Relaxed structures: SnPtSe4

In a sheet of SnPtSe4, every Se atom was replaced by S or Te. Each began in the structure of SnPtSe4, and the atoms and the in-plane lattice relaxed within its symmetry.

A sheet of SnPtTe4, relaxed in PBEsol (GPAW):
6
Lattice="6.956 0 0 0 3.9886 0 0 0 16.2663" pbc="T T F"
Te 5.6 1.994 6.485
Te 2.488 0 6.643
Sn 0 0 8.133
Pt 3.478 1.994 8.133
Te 4.468 0 9.623
Te 1.356 1.994 9.781

A sheet of SnPtS4, held on the lattice of SnPtSe4, relaxed in PBEsol (GPAW):
6
Lattice="6.4858 0 0 0 3.7538 0 0 0 15.9488" pbc="T T F"
S 2.322 0 6.75
S 5.244 1.877 6.651
Sn 0 0 7.974
Pt 3.243 1.877 7.974
S 4.164 0 9.199
S 1.242 1.877 9.298
